Relaxed structures: TiIr3

Biaxial strain was applied to TiIr3 in the (111) plane. Positive strain is tensile. The atoms and the rest of the lattice relaxed, so that the only stress is the imposed one.

TiIr3 (Pm-3m), relaxed in vdW-DF3-opt1 (Quantum ESPRESSO):
{"group": "Pm-3m", "cell": {"a": 3.848}, "sites": [["Ir", "3c", 0, 0.5, 0.5], ["Ti", "1a", 0, 0, 0]]}

TiIr3 (Pm-3m), -2% biaxial strain in the (111) plane, relaxed in r2SCAN (our DFT code):
{"group": "R-3m", "cell": {"a": 5.337, "c": 6.732}, "sites": [["Ir", "9e", 0, 0.5, 0], ["Ti", "3a", 0, 0, 0]]}

TiIr3 (Pm-3m), -2% biaxial strain in the (111) plane, relaxed in PBEsol (our DFT code):
{"group": "R-3m", "cell": {"a": 5.312, "c": 6.701}, "sites": [["Ir", "9e", 0, 0.5, 0], ["Ti", "3a", 0, 0, 0]]}

TiIr3 (Pm-3m), -2% biaxial strain in the (111) plane, relaxed in MS2 (VASP):
{"group": "R-3m", "cell": {"a": 5.311, "c": 6.697}, "sites": [["Ir", "9e", 0, 0.5, 0], ["Ti", "3a", 0, 0, 0]]}

TiIr3 (Pm-3m), -2% biaxial strain in the (111) plane, relaxed in HSE06 (our DFT code):
{"group": "R-3m", "cell": {"a": 5.314, "c": 6.699}, "sites": [["Ir", "9e", 0, 0.5, 0], ["Ti", "3a", 0, 0, 0]]}

TiIr3 (Pm-3m), -1% biaxial strain in the (111) plane, relaxed in r2SCAN (our DFT code):
{"group": "R-3m", "cell": {"a": 5.391, "c": 6.701}, "sites": [["Ir", "9e", 0, 0.5, 0], ["Ti", "3a", 0, 0, 0]]}

TiIr3 (Pm-3m), -1% biaxial strain in the (111) plane, relaxed in PBEsol (our DFT code):
{"group": "R-3m", "cell": {"a": 5.367, "c": 6.67}, "sites": [["Ir", "9e", 0, 0.5, 0], ["Ti", "3a", 0, 0, 0]]}

TiIr3 (Pm-3m), -1% biaxial strain in the (111) plane, relaxed in MS2 (VASP):
{"group": "R-3m", "cell": {"a": 5.365, "c": 6.666}, "sites": [["Ir", "9e", 0, 0.5, 0], ["Ti", "3a", 0, 0, 0]]}

TiIr3 (Pm-3m), -1% biaxial strain in the (111) plane, relaxed in HSE06 (our DFT code):
{"group": "R-3m", "cell": {"a": 5.369, "c": 6.67}, "sites": [["Ir", "9e", 0, 0.5, 0], ["Ti", "3a", 0, 0, 0]]}

TiIr3 (Pm-3m), +1% biaxial strain in the (111) plane, relaxed in r2SCAN (our DFT code):
{"group": "R-3m", "cell": {"a": 5.5, "c": 6.639}, "sites": [["Ir", "9e", 0, 0.5, 0], ["Ti", "3a", 0, 0, 0]]}

TiIr3 (Pm-3m), +1% biaxial strain in the (111) plane, relaxed in PBEsol (our DFT code):
{"group": "R-3m", "cell": {"a": 5.475, "c": 6.608}, "sites": [["Ir", "9e", 0, 0.5, 0], ["Ti", "3a", 0, 0, 0]]}

TiIr3 (Pm-3m), +1% biaxial strain in the (111) plane, relaxed in MS2 (VASP):
{"group": "R-3m", "cell": {"a": 5.473, "c": 6.607}, "sites": [["Ir", "9e", 0, 0.5, 0], ["Ti", "3a", 0, 0, 0]]}

TiIr3 (Pm-3m), +1% biaxial strain in the (111) plane, relaxed in HSE06 (our DFT code):
{"group": "R-3m", "cell": {"a": 5.477, "c": 6.614}, "sites": [["Ir", "9e", 0, 0.5, 0], ["Ti", "3a", 0, 0, 0]]}

TiIr3 (Pm-3m), +2% biaxial strain in the (111) plane, relaxed in r2SCAN (our DFT code):
{"group": "R-3m", "cell": {"a": 5.555, "c": 6.607}, "sites": [["Ir", "9e", 0, 0.5, 0], ["Ti", "3a", 0, 0, 0]]}

TiIr3 (Pm-3m), +2% biaxial strain in the (111) plane, relaxed in PBEsol (our DFT code):
{"group": "R-3m", "cell": {"a": 5.529, "c": 6.577}, "sites": [["Ir", "9e", 0, 0.5, 0], ["Ti", "3a", 0, 0, 0]]}

TiIr3 (Pm-3m), +2% biaxial strain in the (111) plane, relaxed in vdW-DF3-opt1 (Quantum ESPRESSO):
{"group": "R-3m", "cell": {"a": 5.55, "c": 6.599}, "sites": [["Ir", "9e", 0, 0.5, 0], ["Ti", "3a", 0, 0, 0]]}

TiIr3 (Pm-3m), +2% biaxial strain in the (111) plane, relaxed in MS2 (VASP):
{"group": "R-3m", "cell": {"a": 5.527, "c": 6.577}, "sites": [["Ir", "9e", 0, 0.5, 0], ["Ti", "3a", 0, 0, 0]]}

TiIr3 (Pm-3m), +2% biaxial strain in the (111) plane, relaxed in HSE06 (our DFT code):
{"group": "R-3m", "cell": {"a": 5.531, "c": 6.586}, "sites": [["Ir", "9e", 0, 0.5, 0], ["Ti", "3a", 0, 0, 0]]}

TiIr3 (Pm-3m), +2% biaxial strain in the (111) plane, other dimensions held, relaxed in r2SCAN (our DFT code):
{"group": "R-3m", "cell": {"a": 5.555, "c": 6.67}, "sites": [["Ir", "9e", 0, 0.5, 0], ["Ti", "3a", 0, 0, 0]]}

TiIr3 (Pm-3m), +2% biaxial strain in the (111) plane, other dimensions held, relaxed in PBEsol (our DFT code):
{"group": "R-3m", "cell": {"a": 5.529, "c": 6.639}, "sites": [["Ir", "9e", 0, 0.5, 0], ["Ti", "3a", 0, 0, 0]]}

TiIr3 (Pm-3m), +2% biaxial strain in the (111) plane, other dimensions held, relaxed in MS2 (VASP):
{"group": "R-3m", "cell": {"a": 5.527, "c": 6.637}, "sites": [["Ir", "9e", 0, 0.5, 0], ["Ti", "3a", 0, 0, 0]]}

TiIr3 (Pm-3m), +2% biaxial strain in the (111) plane, other dimensions held, relaxed in HSE06 (our DFT code):
{"group": "R-3m", "cell": {"a": 5.531, "c": 6.642}, "sites": [["Ir", "9e", 0, 0.5, 0], ["Ti", "3a", 0, 0, 0]]}
